Relaxed structures: Al5B2N7

The amount of C in Al5B2N7 was varied, by putting it in place of one N atom (site 5 of 7) in cells of 56 and 14 atoms. In each cell the atoms and the lattice relaxed.

Al5B2N7 (R3m), relaxed in optB88-vdW (CP2K):
{"group": "R3m", "cell": {"a": 2.976, "c": 50.857}, "sites": [["Al", "3a", 0, 0, 0.1459], ["Al", "3a", 0, 0, 0.4287], ["Al", "3a", 0, 0, 0.7115], ["Al", "3a", 0, 0, 0.8631], ["Al", "3a", 0, 0, 0.9944], ["B", "3a", 0, 0, 0.2805], ["B", "3a", 0, 0, 0.5732], ["N", "3a", 0, 0, 0.109], ["N", "3a", 0, 0, 0.2504], ["N", "3a", 0, 0, 0.3918], ["N", "3a", 0, 0, 0.5431], ["N", "3a", 0, 0, 0.6747], ["N", "3a", 0, 0, 0.8263], ["N", "3a", 0, 0, 0.9573]]}

C substituting for N (site 5 of 7) in Al5B2N7 (R3m), 3.57% C, spin-polarized, relaxed in r2SCAN (our DFT code):
{"group": "R3m", "cell": {"a": 5.931, "c": 50.829}, "sites": [["Al", "3a", 0, 0, 0.0713], ["Al", "3a", 0, 0, 0.355], ["Al", "3a", 0, 0, 0.5052], ["Al", "3a", 0, 0, 0.6366], ["Al", "3a", 0, 0, 0.7886], ["Al", "9b", 0.0003, 0.5001, 0.7884], ["Al", "9b", 0.0007, 0.5003, 0.3543], ["Al", "9b", 0.1668, 0.3335, 0.8388], ["Al", "9b", 0.167, 0.3339, 0.4049], ["Al", "9b", 0.1687, 0.3374, 0.971], ["B", "3a", 0, 0, 0.2195], ["B", "3a", 0, 0, 0.9261], ["B", "9b", 0.0003, 0.5001, 0.9267], ["B", "9b", 0.0015, 0.5008, 0.2192], ["C", "3a", 0, 0, 0.956], ["N", "3a", 0, 0, 0.1081], ["N", "3a", 0, 0, 0.2494], ["N", "3a", 0, 0, 0.3916], ["N", "3a", 0, 0, 0.5422], ["N", "3a", 0, 0, 0.6735], ["N", "3a", 0, 0, 0.8254], ["N", "9b", 0.0002, 0.5001, 0.9566], ["N", "9b", 0.0004, 0.5002, 0.8252], ["N", "9b", 0.0006, 0.5003, 0.3911], ["N", "9b", 0.0055, 0.5027, 0.249], ["N", "9b", 0.1669, 0.3337, 0.4416], ["N", "9b", 0.167, 0.334, 0.8759], ["N", "9b", 0.1679, 0.3359, 0.0078]]}

C substituting for N (site 5 of 7) in Al5B2N7 (R3m), 3.57% C, spin-polarized, relaxed in PBEsol (our DFT code) (doubtful):
{"group": "R3m", "cell": {"a": 5.927, "c": 50.978}, "sites": [["Al", "3a", 0, 0, 0.0054], ["Al", "3a", 0, 0, 0.1365], ["Al", "3a", 0, 0, 0.2888], ["Al", "3a", 0, 0, 0.5713], ["Al", "3a", 0, 0, 0.8551], ["Al", "9b", 0.0004, 0.5002, 0.2885], ["Al", "9b", 0.0008, 0.5004, 0.8542], ["Al", "9b", 0.1668, 0.3336, 0.339], ["Al", "9b", 0.167, 0.334, 0.9049], ["Al", "9b", 0.1684, 0.3369, 0.471], ["B", "3a", 0, 0, 0.426], ["B", "3a", 0, 0, 0.7195], ["B", "9b", 0.0007, 0.5003, 0.4265], ["B", "9b", 0.0017, 0.5009, 0.7193], ["C", "3a", 0, 0, 0.4558], ["N", "3a", 0, 0, 0.0424], ["N", "3a", 0, 0, 0.1734], ["N", "3a", 0, 0, 0.3255], ["N", "3a", 0, 0, 0.608], ["N", "3a", 0, 0, 0.7494], ["N", "3a", 0, 0, 0.8916], ["N", "9b", 0.0004, 0.5002, 0.4563], ["N", "9b", 0.0005, 0.5002, 0.3252], ["N", "9b", 0.0007, 0.5003, 0.891], ["N", "9b", 0.0053, 0.5027, 0.749], ["N", "9b", 0.1669, 0.3338, 0.9416], ["N", "9b", 0.1672, 0.3343, 0.3761], ["N", "9b", 0.168, 0.3361, 0.5077]]}

C substituting for N (site 5 of 7) in Al5B2N7 (R3m), 14.3% C, relaxed in r2SCAN (our DFT code):
14
Lattice="-2.9637 0 0 1.4819 -2.5666 0 1.4819 0.8556 17.193" pbc="T T T"
Al 0 0 0.252
N 0 0 2.133
B 0 -1.711 2.65
N 0 -1.711 4.165
B -1.482 -0.856 4.716
C -1.482 -0.856 6.283
Al 0 0 7.21
N 0 0 9.077
Al 0 -1.711 9.768
N 0 -1.711 11.634
Al 1.482 -0.856 12.328
N 1.482 -0.856 14.194
Al 0 0 14.888
N 0 0 16.754

C substituting for N (site 5 of 7) in Al5B2N7 (R3m), 14.3% C, relaxed in PBEsol (our DFT code):
14
Lattice="-2.9594 0 0 1.4797 -2.5629 0 1.4797 0.8543 17.2438" pbc="T T T"
Al 0 0 0.264
N 0 0 2.152
B 0 -1.709 2.657
N 0 -1.709 4.177
B -1.48 -0.854 4.716
C -1.48 -0.854 6.287
Al 0 0 7.229
N 0 0 9.098
Al 0 -1.709 9.797
N 0 -1.709 11.666
Al 1.48 -0.854 12.368
N 1.48 -0.854 14.237
Al 0 0 14.94
N 0 0 16.808

C substituting for N (site 5 of 7) in Al5B2N7 (R3m), 14.3% C, relaxed in optB88-vdW (CP2K):
14
Lattice="-2.9801 0 0 1.49 -2.5808 0 1.49 0.8603 17.2405" pbc="T T T"
Al 0 0 0.252
N 0 0 2.137
B 0 -1.721 2.66
N 0 -1.721 4.182
B -1.49 -0.86 4.739
C -1.49 -0.86 6.306
Al 0 0 7.223
N 0 0 9.099
Al 0 -1.721 9.79
N 0 -1.721 11.665
Al 1.49 -0.86 12.359
N 1.49 -0.86 14.233
Al 0 0 14.927
N 0 0 16.803
